Relaxed structures: CsSnBr2I

A uniaxial stress strained CsSnBr2I along [001]. Positive strain is tensile. Indices refer to the conventional cell of the ordered crystal (Amm2). On the cubic axes of the simpler crystal in which Br and I aren't told apart, [001] is of the type <110>. The atoms and the rest of the lattice relaxed, so that the only stress is the imposed one.

CsSnBr2I (Amm2), unstable to distortion according to a learned potential, relaxed in PBEsol (VASP):
{"group": "Amm2", "cell": {"a": 6.184, "b": 8.134, "c": 8.135}, "sites": [["Br", "4d", 0, 0.2497, 0.253], ["Cs", "2b", 0.5, 0, 0.0047], ["I", "2b", 0.5, 0, 0.5045], ["Sn", "2a", 0, 0, 0.5028]]}

CsSnBr2I (Amm2), unstable to distortion according to a learned potential, relaxed in PBE+D3(BJ) (CP2K):
{"group": "Amm2", "cell": {"a": 6.26, "b": 8.248, "c": 8.249}, "sites": [["Br", "4d", 0, 0.2497, 0.2532], ["Cs", "2b", 0.5, 0, 0.0042], ["I", "2b", 0.5, 0, 0.5042], ["Sn", "2a", 0, 0, 0.5033]]}

CsSnBr2I (Amm2), -2% uniaxial strain along [001], relaxed in PBEsol (VASP):
{"group": "Amm2", "cell": {"a": 6.189, "b": 8.237, "c": 7.973}, "sites": [["Br", "4d", 0, 0.2496, 0.2529], ["Cs", "2b", 0.5, 0, 0.0045], ["I", "2b", 0.5, 0, 0.5046], ["Sn", "2a", 0, 0, 0.503]]}

CsSnBr2I (Amm2), -2% uniaxial strain along [001], relaxed in PBE+D3(BJ) (CP2K):
{"group": "Amm2", "cell": {"a": 6.266, "b": 8.343, "c": 8.086}, "sites": [["Br", "4d", 0, 0.2498, 0.2534], ["Cs", "2b", 0.5, 0, 0.0038], ["I", "2b", 0.5, 0, 0.5038], ["Sn", "2a", 0, 0, 0.5035]]}

CsSnBr2I (Amm2), -1% uniaxial strain along [001], relaxed in PBEsol (VASP):
{"group": "Amm2", "cell": {"a": 6.186, "b": 8.184, "c": 8.054}, "sites": [["Br", "4d", 0, 0.2496, 0.2528], ["Cs", "2b", 0.5, 0, 0.0047], ["I", "2b", 0.5, 0, 0.5046], ["Sn", "2a", 0, 0, 0.503]]}

CsSnBr2I (Amm2), -1% uniaxial strain along [001], relaxed in PBE+D3(BJ) (CP2K):
{"group": "Amm2", "cell": {"a": 6.262, "b": 8.295, "c": 8.168}, "sites": [["Br", "4d", 0, 0.2497, 0.2531], ["Cs", "2b", 0.5, 0, 0.0042], ["I", "2b", 0.5, 0, 0.5042], ["Sn", "2a", 0, 0, 0.5033]]}

CsSnBr2I (Amm2), +1% uniaxial strain along [001], relaxed in PBEsol (VASP):
{"group": "Amm2", "cell": {"a": 6.181, "b": 8.083, "c": 8.217}, "sites": [["Br", "4d", 0, 0.2497, 0.253], ["Cs", "2b", 0.5, 0, 0.0045], ["I", "2b", 0.5, 0, 0.5045], ["Sn", "2a", 0, 0, 0.5031]]}

CsSnBr2I (Amm2), +1% uniaxial strain along [001], relaxed in PBE+D3(BJ) (CP2K):
{"group": "Amm2", "cell": {"a": 6.257, "b": 8.202, "c": 8.333}, "sites": [["Br", "4d", 0, 0.2498, 0.2532], ["Cs", "2b", 0.5, 0, 0.0042], ["I", "2b", 0.5, 0, 0.5041], ["Sn", "2a", 0, 0, 0.5033]]}

CsSnBr2I (Amm2), +2% uniaxial strain along [001], relaxed in PBEsol (VASP):
{"group": "Amm2", "cell": {"a": 6.178, "b": 8.035, "c": 8.298}, "sites": [["Br", "4d", 0, 0.2496, 0.2528], ["Cs", "2b", 0.5, 0, 0.0047], ["I", "2b", 0.5, 0, 0.5044], ["Sn", "2a", 0, 0, 0.5032]]}

CsSnBr2I (Amm2), +2% uniaxial strain along [001], relaxed in PBE+D3(BJ) (CP2K):
{"group": "Amm2", "cell": {"a": 6.254, "b": 8.158, "c": 8.416}, "sites": [["Br", "4d", 0, 0.2499, 0.2533], ["Cs", "2b", 0.5, 0, 0.0039], ["I", "2b", 0.5, 0, 0.5039], ["Sn", "2a", 0, 0, 0.5035]]}

CsSnBr2I (Amm2), +2% uniaxial strain along [001], other dimensions held, relaxed in PBEsol (VASP):
{"group": "Amm2", "cell": {"a": 6.184, "b": 8.134, "c": 8.298}, "sites": [["Br", "4d", 0, 0.2497, 0.2531], ["Cs", "2b", 0.5, 0, 0.0047], ["I", "2b", 0.5, 0, 0.5046], ["Sn", "2a", 0, 0, 0.5026]]}

CsSnBr2I (Amm2), +2% uniaxial strain along [001], other dimensions held, relaxed in PBE+D3(BJ) (CP2K):
{"group": "Amm2", "cell": {"a": 6.259, "b": 8.247, "c": 8.416}, "sites": [["Br", "4d", 0, 0.2497, 0.2533], ["Cs", "2b", 0.5, 0, 0.0043], ["I", "2b", 0.5, 0, 0.5043], ["Sn", "2a", 0, 0, 0.5029]]}
